Relaxed structures: BaSnF4

In BaSnF4, a fraction x of the Ba atoms was replaced by Pb. Every composition used one cell of 12 atoms with 2 of these sites, and the atoms and the lattice relaxed.

BaSnF4 (Amm2), relaxed in PBEsol:
{"group": "Amm2", "cell": {"a": 5.826, "b": 6.166, "c": 6.216}, "sites": [["Ba", "2a", 0, 0, 0.0112], ["F", "8f", 0.2568, 0.2208, 0.7336], ["Sn", "2b", 0.5, 0, 0.556]]}

BaSnF4 (Amm2), relaxed in HSE06:
{"group": "Amm2", "cell": {"a": 5.833, "b": 6.275, "c": 6.365}, "sites": [["Ba", "2a", 0, 0, 0.0127], ["F", "8f", 0.2566, 0.2148, 0.7312], ["Sn", "2b", 0.5, 0, 0.5639]]}

BaPbSn2F8 (Imm2), relaxed in r2SCAN:
{"group": "Imm2", "cell": {"a": 6.345, "b": 11.424, "c": 6.086}, "sites": [["Ba", "2b", 0, 0.5, 0.0159], ["F", "8e", 0.2066, 0.1237, 0.7448], ["F", "8e", 0.2098, 0.3692, 0.7263], ["Pb", "2a", 0, 0, 0.998], ["Sn", "4d", 0, 0.2498, 0.5522]]}

BaPbSn2F8 (Imm2), relaxed in HSE06:
{"group": "Imm2", "cell": {"a": 6.283, "b": 11.62, "c": 6.205}, "sites": [["Ba", "2b", 0, 0.5, 0.0085], ["F", "8e", 0.2114, 0.1225, 0.7444], ["F", "8e", 0.2123, 0.3683, 0.7286], ["Pb", "2a", 0, 0, 0.9853], ["Sn", "4d", 0, 0.2513, 0.5584]]}

PbSnF4 (Amm2), relaxed in PBEsol:
{"group": "Amm2", "cell": {"a": 5.768, "b": 6.018, "c": 5.938}, "sites": [["F", "8f", 0.2513, 0.2244, 0.7405], ["Pb", "2a", 0, 0, 0.9975], ["Sn", "2b", 0.5, 0, 0.5419]]}

PbSnF4 (Amm2), relaxed in HSE06 (doubtful: it relaxed to a cell whose proportions differ from the given one's by over 8%):
{"group": "Amm2", "cell": {"a": 5.678, "b": 6.609, "c": 5.997}, "sites": [["F", "8f", 0.2531, 0.1954, 0.743], ["Pb", "2a", 0, 0, 0.9772], ["Sn", "2b", 0.5, 0, 0.5523]]}
